Relaxed structures: TiMo3CN3

In TiMo3CN3, every Mo atom was replaced by Ru or W. Each began in the structure of TiMo3CN3, and the atoms and the lattice relaxed within its symmetry.

TiMo3CN3 (P3m1), relaxed in PBE (VASP):
{"group": "P3m1", "cell": {"a": 2.881, "c": 11.344}, "sites": [["C", "1a", 0, 0, 0.1243], ["Mo", "1b", "1/3", "2/3", 0.0046], ["Mo", "1b", "1/3", "2/3", 0.4974], ["Mo", "1b", "1/3", "2/3", 0.7495], ["N", "1a", 0, 0, 0.376], ["N", "1c", "2/3", "1/3", 0.6299], ["N", "1c", "2/3", "1/3", 0.867], ["Ti", "1b", "1/3", "2/3", 0.2513]]}

TiW3CN3 (P3m1), spin-polarized, relaxed in PBE (VASP):
{"group": "P3m1", "cell": {"a": 2.881, "c": 11.494}, "sites": [["C", "1a", 0, 0, 0.1248], ["N", "1a", 0, 0, 0.3759], ["N", "1c", "2/3", "1/3", 0.6305], ["N", "1c", "2/3", "1/3", 0.8664], ["Ti", "1b", "1/3", "2/3", 0.2502], ["W", "1b", "1/3", "2/3", 0.0065], ["W", "1b", "1/3", "2/3", 0.4961], ["W", "1b", "1/3", "2/3", 0.7496]]}

TiRu3CN3 (P3m1), held on the lattice of TiMo3CN3, spin-polarized, relaxed in PBE (VASP):
{"group": "P3m1", "cell": {"a": 2.881, "c": 11.344}, "sites": [["C", "1a", 0, 0, 0.1224], ["N", "1a", 0, 0, 0.3648], ["N", "1c", "2/3", "1/3", 0.6039], ["N", "1c", "2/3", "1/3", 0.86], ["Ru", "1b", "1/3", "2/3", 0.0171], ["Ru", "1b", "1/3", "2/3", 0.5035], ["Ru", "1b", "1/3", "2/3", 0.7645], ["Ti", "1b", "1/3", "2/3", 0.2637]]}
